Relaxed structures: AlGa2N3

Sheets with different numbers of (100) layers were taken from layered AlGa2N3, stacked as in the bulk. Indices refer to the conventional cell of the ordered crystal (Fmm2). Each sheet stands free in vacuum, and its atoms and in-plane lattice relaxed.

A sheet of AlGa2N3 (Fmm2), 1 layer, relaxed in r2SCAN+rVV10 (our DFT code):
6
Lattice="5.4626 -0.0833 0 -2.6592 4.7724 0 0 0 13" pbc="T T F"
Al 0 0 6.5
N 1.787 -0.027 6.5
Ga 2.755 1.535 6.5
N -0.87 1.561 6.5
Ga 0.048 3.154 6.5
N 1.886 3.155 6.5

A sheet of AlGa2N3 (Fmm2), 1 layer, relaxed in rVV10 (Quantum ESPRESSO):
6
Lattice="5.5412 -0.0845 0 -2.6974 4.8411 0 0 0 13" pbc="T T F"
Al 0 0 6.5
N 1.807 -0.028 6.5
N -0.879 1.578 6.5
Ga 2.795 1.557 6.5
Ga 0.049 3.199 6.5
N 1.917 3.206 6.5

A sheet of AlGa2N3 (Fmm2), 2 layers, relaxed in r2SCAN+rVV10 (our DFT code):
12
Lattice="5.4526 0.0232 0 -2.5639 4.6014 0 0 0 16.1052" pbc="T T F"
N 1.745 0.027 6.396
N 1.947 3.154 6.396
Ga 2.773 1.523 6.511
Ga 0.135 3.068 6.511
N -0.877 1.573 7.136
Al -2.51 4.505 7.083
Al -1.228 2.204 9.022
N -2.158 3.874 8.97
Ga 1.417 0.767 9.595
Ga 1.491 3.824 9.595
N 3.229 0.854 9.709
N 0.463 2.328 9.709

A sheet of AlGa2N3 (Fmm2), 2 layers, relaxed in rVV10 (Quantum ESPRESSO):
12
Lattice="5.523 0.0145 0 -2.6045 4.6744 0 0 0 16.1052" pbc="T T F"
N 1.76 0.02 6.355
N 1.975 3.203 6.355
Ga 2.806 1.541 6.46
Ga 0.132 3.114 6.46
N -0.888 1.593 7.129
Al -2.552 4.58 7.061
Al -1.25 2.243 9.044
N -2.19 3.931 8.976
Ga 1.434 0.777 9.645
Ga 1.503 3.878 9.645
N 3.277 0.866 9.751
N 0.458 2.358 9.751

A sheet of AlGa2N3 (Fmm2), 3 layers, relaxed in r2SCAN+rVV10 (our DFT code):
18
Lattice="5.4834 -0.0843 0 -2.6698 4.7916 0 0 0 19.2105" pbc="T T F"
N -0.724 1.299 6.648
N 2.043 2.901 6.649
N -0.729 4.496 6.649
Ga 2.914 1.273 6.673
Ga 0.197 2.899 6.673
Al -2.521 4.525 6.699
Ga 1.087 1.308 9.605
N 2.93 1.304 9.605
Al -1.632 2.928 9.605
N 0.163 2.902 9.605
N -2.507 4.499 9.605
Ga 1.129 4.471 9.605
Ga 2.914 1.273 12.537
Ga 0.197 2.899 12.537
Al -2.521 4.525 12.511
N -0.724 1.299 12.562
N 2.043 2.901 12.561
N -0.729 4.496 12.561

A sheet of AlGa2N3 (Fmm2), 3 layers, relaxed in rVV10 (Quantum ESPRESSO):
18
Lattice="5.5571 -0.0851 0 -2.7055 4.8555 0 0 0 19.2105" pbc="T T F"
N -0.731 1.312 6.456
Ga 2.953 1.29 6.471
Ga 0.2 2.938 6.471
N 2.074 2.945 6.457
Al -2.555 4.585 6.49
N -0.744 4.556 6.457
Ga 1.101 1.324 9.605
N 2.973 1.327 9.605
N 0.159 2.941 9.605
Al -1.654 2.968 9.605
Ga 1.146 4.531 9.605
N -2.537 4.553 9.605
Ga 2.953 1.29 12.739
Ga 0.2 2.938 12.739
Al -2.555 4.585 12.721
N -0.731 1.312 12.754
N 2.074 2.945 12.754
N -0.744 4.556 12.754
